Crystal record: Mn2Co2SiGe (Pmc21)

The starting structure is Materials Project mp-1222109.

Method
VASP relaxed the atoms and the lattice in PBE, with PBE PAW potentials (Si, Mn_pv, Co, Ge_d), a 520 eV cutoff, Gaussian smearing of 0.1 eV and 7×4×5 k-points along the computed cell's own vectors. The spins are collinear and spin–orbit coupling is left out, so no moment has an orbital part. An atom's moment is the part within a sphere round it, so the atoms' moments needn't add up to the cell's. In a test, such moments on V to Ni lay typically 0.2 to 0.4 μB from measured ordered moments. In a test, a search of spin orders like the one below ended with antiparallel spins for three in four known antiferromagnets, and with parallel ones for seven in eight ferromagnets.

Computing times, on virtual CPUs of a shared Intel Xeon server
Method | k-points | Work | Runs | Total CPU time
PBE (VASP) | 7×4×5 | 1 cell of 12 atoms, relaxed | 6 | 3.5 h
A total includes any relaxation, mostly from another method's geometry, and further runs for band edges, spin states, other properties or references, whose cells and meshes can differ.

The PBE formation energy is against the pure elements, each relaxed by the same method, and has no fitted corrections. In a test on known compounds, such values lay typically 0.05 eV per atom from measured enthalpies, and over 0.18 in one case of ten. It doesn't show whether the crystal is stable against other compounds.

Structure
The crystal is orthorhombic (Pmc21). Its 12-atom cell in fractional coordinates:
a, b, c = 3.708, 6.975, 5.788 Å; α, β, γ = 90°, 90°, 90°
Si 0.5 0.3762 0.734
Si 0.5 0.6238 0.234
Mn 0.5 0.9297 0.4653
Mn 0.5 0.0703 0.9653
Mn 0 0.5607 0.5242
Mn 0 0.4393 0.0242
Co 0.5 0.3163 0.3481
Co 0.5 0.6837 0.8481
Co 0 0.1987 0.6653
Co 0 0.8013 0.1653
Ge 0 0.1282 0.2631
Ge 0 0.8718 0.7631

Spin moments in μB, in the same order of atoms:
PBE: −0.10 −0.10 3.09 3.09 3.03 3.03 0.61 0.61 0.72 0.72 −0.12 −0.12

Results
Property | Method and value
Net spin moment of the 12-atom cell | PBE gives 14.48 μB
Formation energy | PBE gives −0.312 eV/atom
Volume | PBE gives 12.48 Å³ per atom

In PBE the state given has parallel spins, and no gap or one of under 0.1 eV. Its spins started with sizes of 4 μB on Mn and 2.5 μB on Co. The crystal was first relaxed from a start with parallel spins, and two other patterns of signs were then tried at that geometry. The first state is the one given. The nearest other had antiparallel spins that cancel, and lay 51 meV per atom of Co or Mn above it. An order that wasn't tried may lie lower. The relaxation kept the symmetry of the atoms and their starting spins. Any distortions of under 0.02 Å were then averaged out.